Relaxed structures: Y6ScAlN8

One point defect at a time was put into Y6ScAlN8: Y vacancy (site 1 of 4); Sc-on-Y antisite (site 1 of 4). The perfect cell has 32 atoms. Its lattice was held, and the atoms relaxed.

Y6ScAlN8 (P2/m), relaxed in r2SCAN:
{"group": "P2/m", "cell": {"a": 5.856, "b": 3.362, "c": 11.114, "beta": 99.78}, "sites": [["Al", "1e", 0.5, 0.5, 0], ["N", "2m", 0.1257, 0, 0.3691], ["N", "2m", 0.3787, 0, 0.1069], ["N", "2n", 0.1289, 0.5, 0.8878], ["N", "2n", 0.3763, 0.5, 0.6304], ["Sc", "1a", 0, 0, 0], ["Y", "1f", 0, 0.5, 0.5], ["Y", "1g", 0.5, 0, 0.5], ["Y", "2m", 0.2531, 0, 0.7619], ["Y", "2n", 0.2506, 0.5, 0.2388]]}

Y6ScAlN8 (P2/m), relaxed in r2SCAN+D3(BJ)-ATM:
{"group": "P2/m", "cell": {"a": 5.84, "b": 3.355, "c": 11.089, "beta": 99.8}, "sites": [["Al", "1e", 0.5, 0.5, 0], ["N", "2m", 0.1256, 0, 0.3691], ["N", "2m", 0.3785, 0, 0.1068], ["N", "2n", 0.1295, 0.5, 0.8881], ["N", "2n", 0.3763, 0.5, 0.6304], ["Sc", "1a", 0, 0, 0], ["Y", "1f", 0, 0.5, 0.5], ["Y", "1g", 0.5, 0, 0.5], ["Y", "2m", 0.2533, 0, 0.7619], ["Y", "2n", 0.2505, 0.5, 0.2386]]}

A neutral Y vacancy (site 1 of 4) in Y6ScAlN8 (P2/m), 32-atom cell, spin-polarized, relaxed in r2SCAN:
31
Lattice="0 -6.725 0 5.8557 -3.3625 0.017 -1.9199 3.3625 10.9473" pbc="T T T"
Sc 0.04 -6.725 0.063
N 2.006 -3.362 1.112
N 5 -8.401 1.334
N 1.932 -6.725 1.28
N 5 -5.049 1.334
Y 3.919 -6.725 2.565
Y 1.032 -5.044 2.642
Y 3.964 -3.362 2.605
Y 1.032 -1.681 2.642
N 2.982 -5.043 4.045
N 2.982 -1.682 4.045
N 0.03 -3.362 4.059
N 0.046 0 4.091
Y 1.99 -3.362 5.437
Y -0.932 -1.661 5.534
Y 1.974 0 5.534
Y -0.932 1.661 5.534
N 1.076 -4.951 6.811
N 3.797 -3.362 6.834
N 1.076 -1.773 6.811
N 3.929 -6.725 6.953
Y 2.926 -5.044 8.361
Y 0.04 -3.362 8.363
Y 2.926 -1.681 8.361
N 1.977 -3.362 9.694
N -0.955 -1.744 9.826
N -0.955 1.744 9.826
N 1.901 0 9.901
Al 0.74 -1.401 10.748
Al 0.74 1.401 10.748
Sc 3.895 -3.362 10.924

A neutral Y vacancy (site 1 of 4) in Y6ScAlN8 (P2/m), 32-atom cell, spin-polarized, relaxed in PBEsol (doubtful):
31
Lattice="0 -6.6804 0 5.8165 -3.3402 0.0179 -1.9051 3.3402 10.8648" pbc="T T T"
Sc 0.02 -6.68 0.042
N 1.987 -3.34 1.127
N 1.944 -6.68 1.236
N 4.959 -8.348 1.312
N 4.959 -5.013 1.312
Y 3.906 -6.68 2.554
Y 1.028 -5.012 2.62
Y 3.933 -3.34 2.592
Y 1.028 -1.669 2.62
N 2.969 -5.02 3.998
N 0.022 -3.34 4.005
N 2.969 -1.661 3.998
N 0.045 0 4.054
Y 1.971 -3.34 5.405
Y -0.926 -1.646 5.507
Y 1.947 0 5.508
Y -0.926 1.646 5.507
N 1.063 -4.912 6.756
N 3.764 -3.34 6.785
N 1.063 -1.768 6.756
N 3.894 -6.68 6.899
Y 2.886 -5.007 8.292
Y 0.03 -3.34 8.279
Y 2.886 -1.673 8.292
N 1.935 -3.34 9.651
N -0.957 -1.737 9.758
N 1.913 0 9.843
N -0.957 1.737 9.758
Al 0.781 -1.463 10.696
Al 0.781 1.463 10.696
Sc -1.892 0 10.812

A neutral Y vacancy (site 1 of 4) in Y6ScAlN8 (P2/m), 32-atom cell, spin-polarized, relaxed in r2SCAN+D3(BJ)-ATM:
31
Lattice="0 -6.7098 0 5.8403 -3.3549 0.0159 -1.9169 3.3549 10.9217" pbc="T T T"
Sc 0.036 -6.71 0.059
N 2.001 -3.355 1.113
N 4.981 -8.384 1.322
N 1.933 -6.71 1.264
N 4.981 -5.035 1.322
Y 3.91 -6.71 2.557
Y 1.028 -5.033 2.633
Y 3.95 -3.355 2.598
Y 1.028 -1.677 2.633
N 2.972 -5.032 4.034
N 0.028 -3.355 4.045
N 2.972 -1.677 4.034
N 0.044 0 4.078
Y 1.981 -3.355 5.425
Y -0.932 -1.658 5.521
Y 1.966 0 5.521
Y -0.932 1.658 5.521
N 1.069 -4.942 6.798
N 3.786 -3.355 6.821
N 1.069 -1.768 6.798
N 3.915 -6.71 6.936
Y 2.914 -5.032 8.343
Y 0.036 -3.355 8.342
Y 2.914 -1.677 8.343
N 1.962 -3.355 9.682
N -0.951 -1.738 9.802
N -0.951 1.738 9.802
N 1.897 0 9.878
Al 0.75 -1.416 10.732
Al 0.75 1.416 10.732
Sc 3.895 -3.355 10.894

A neutral Sc-on-Y antisite (site 1 of 4) in Y6ScAlN8 (P2/m), 32-atom cell, relaxed in r2SCAN:
32
Lattice="0 -6.725 0 5.8557 -3.3625 0.017 -1.9199 3.3625 10.9473" pbc="T T T"
Sc 0.063 -6.725 0.075
N 2.026 -3.362 1.135
N 1.952 -6.725 1.199
N 4.993 -8.42 1.286
N 4.993 -5.03 1.286
Y 3.915 -6.725 2.565
Y 3.954 -3.362 2.621
Y 1.027 -5.038 2.652
Y 1.027 -1.687 2.652
N 2.969 -5.034 4.074
N 0.058 -3.362 4.083
N 2.969 -1.691 4.074
N 0.048 0 4.068
Y 1.979 -6.725 5.505
Y -0.948 -5.043 5.488
Y 1.986 -3.362 5.501
Y -0.948 -1.682 5.488
N 3.921 -6.725 6.937
N 0.982 -5.086 6.946
N 0.982 -1.638 6.946
N 3.966 -3.362 6.973
Sc -0.011 0 8.249
Y 0.035 -3.362 8.346
Y 2.919 -5.052 8.371
Y 2.919 -1.673 8.371
N 1.961 -3.362 9.716
N -0.889 -1.627 9.701
N -0.889 1.627 9.701
N 1.775 0 9.75
Al 0.795 -1.486 10.825
Al 0.795 1.486 10.825
Sc 3.876 -3.362 10.948

A neutral Sc-on-Y antisite (site 1 of 4) in Y6ScAlN8 (P2/m), 32-atom cell, relaxed in PBEsol:
32
Lattice="0 -6.6804 0 5.8165 -3.3402 0.0179 -1.9051 3.3402 10.8648" pbc="T T T"
Sc 0.03 -6.68 0.05
N 2.003 -3.34 1.143
N 1.956 -6.68 1.168
N 4.942 -8.366 1.263
N 4.942 -4.995 1.263
Y 3.896 -6.68 2.558
Y 1.018 -5.007 2.622
Y 3.915 -3.34 2.603
Y 1.018 -1.673 2.622
N 2.946 -5.003 4.041
N 0.051 -3.34 4.044
N 2.946 -1.677 4.041
N 0.044 0 4.034
Y -0.946 -1.668 5.448
Y -0.946 1.668 5.448
Y 1.966 -3.34 5.462
Y 1.96 0 5.464
N 3.89 -6.68 6.884
N 0.974 -5.049 6.894
N 3.936 -3.34 6.921
N 0.974 -1.631 6.894
Sc -0.006 0 8.212
Y 2.898 -5.016 8.309
Y 0.022 -3.34 8.276
Y 2.898 -1.665 8.309
N -0.89 -1.616 9.621
N -0.89 1.616 9.621
N 1.921 -3.34 9.677
N 1.802 0 9.677
Al 0.846 -1.556 10.768
Al 0.846 1.556 10.768
Sc 3.902 -3.34 10.868

A neutral Sc-on-Y antisite (site 1 of 4) in Y6ScAlN8 (P2/m), 32-atom cell, relaxed in r2SCAN+D3(BJ)-ATM:
32
Lattice="0 -6.7098 0 5.8403 -3.3549 0.0159 -1.9169 3.3549 10.9217" pbc="T T T"
Sc 0.051 -6.71 0.066
N 2.02 -3.355 1.133
N 1.951 -6.71 1.186
N 4.97 -8.402 1.275
N 4.97 -5.017 1.275
Y 3.905 -6.71 2.559
Y 1.022 -5.027 2.641
Y 3.938 -3.355 2.614
Y 1.022 -1.682 2.641
N 2.958 -5.023 4.063
N 0.054 -3.355 4.069
N 2.958 -1.687 4.063
N 0.046 0 4.056
Y -0.948 -5.032 5.476
Y 1.977 -3.355 5.488
Y -0.948 -1.678 5.476
Y 1.971 0 5.491
N 3.908 -6.71 6.92
N 0.978 -5.074 6.93
N 0.978 -1.636 6.93
N 3.953 -3.355 6.957
Sc -0.011 0 8.24
Y 0.031 -3.355 8.326
Y 2.91 -5.04 8.351
Y 2.91 -1.67 8.351
N 1.946 -3.355 9.705
N -0.887 -1.622 9.678
N 1.781 0 9.73
N -0.887 1.622 9.678
Al 0.807 -1.503 10.808
Al 0.807 1.503 10.808
Sc 3.876 -3.355 10.921
